Relaxed structures: MoSiC2

Biaxial strain was applied to MoSiC2 in the (001) plane. Positive strain is tensile. The atoms and the rest of the lattice relaxed, so that the only stress is the imposed one.

MoSiC2 (P-4m2), +1% biaxial strain in the (001) plane, relaxed in PBEsol (Quantum ESPRESSO):
{"group": "P-4m2", "cell": {"a": 3.147, "c": 4.727}, "sites": [["C", "2g", 0, 0.5, 0.2297], ["Mo", "1c", 0.5, 0.5, 0.5], ["Si", "1a", 0, 0, 0]]}

MoSiC2 (P-4m2), +2% biaxial strain in the (001) plane, relaxed in PBEsol (Quantum ESPRESSO):
{"group": "P-4m2", "cell": {"a": 3.178, "c": 4.68}, "sites": [["C", "2g", 0, 0.5, 0.2305], ["Mo", "1c", 0.5, 0.5, 0.5], ["Si", "1a", 0, 0, 0]]}

MoSiC2 (P-4m2), +3% biaxial strain in the (001) plane, relaxed in PBEsol (Quantum ESPRESSO):
{"group": "P-4m2", "cell": {"a": 3.21, "c": 4.634}, "sites": [["C", "2g", 0, 0.5, 0.2314], ["Mo", "1c", 0.5, 0.5, 0.5], ["Si", "1a", 0, 0, 0]]}

MoSiC2 (P-4m2), +3% biaxial strain in the (001) plane, other dimensions held, relaxed in PBEsol (Quantum ESPRESSO):
{"group": "P-4m2", "cell": {"a": 3.21, "c": 4.776}, "sites": [["C", "2g", 0, 0.5, 0.2325], ["Mo", "1c", 0.5, 0.5, 0.5], ["Si", "1a", 0, 0, 0]]}
